Relaxed structures: HfTiO4

Biaxial strain was applied to HfTiO4 in the (001) plane. Positive strain is tensile. The atoms and the rest of the lattice relaxed, so that the only stress is the imposed one.

HfTiO4 (I-4m2), -1% biaxial strain in the (001) plane, relaxed in PBEsol (VASP):
{"group": "I-4m2", "cell": {"a": 3.839, "c": 10.167}, "sites": [["Hf", "2a", 0, 0, 0], ["O", "4e", 0, 0, 0.211], ["O", "4f", 0, 0.5, 0.5556], ["Ti", "2d", 0, 0.5, 0.75]]}

HfTiO4 (I-4m2), +1% biaxial strain in the (001) plane, relaxed in PBEsol (VASP):
{"group": "I-4m2", "cell": {"a": 3.917, "c": 9.894}, "sites": [["Hf", "2a", 0, 0, 0], ["O", "4e", 0, 0, 0.2144], ["O", "4f", 0, 0.5, 0.5518], ["Ti", "2d", 0, 0.5, 0.75]]}

HfTiO4 (I-4m2), +2% biaxial strain in the (001) plane, relaxed in PBEsol (VASP):
{"group": "I-4m2", "cell": {"a": 3.956, "c": 9.774}, "sites": [["Hf", "2a", 0, 0, 0], ["O", "4e", 0, 0, 0.2159], ["O", "4f", 0, 0.5, 0.5501], ["Ti", "2d", 0, 0.5, 0.75]]}

HfTiO4 (I-4m2), +2% biaxial strain in the (001) plane, other dimensions held, relaxed in PBEsol (VASP):
{"group": "I-4m2", "cell": {"a": 3.956, "c": 10.026}, "sites": [["Hf", "2a", 0, 0, 0], ["O", "4e", 0, 0, 0.2125], ["O", "4f", 0, 0.5, 0.5529], ["Ti", "2d", 0, 0.5, 0.75]]}
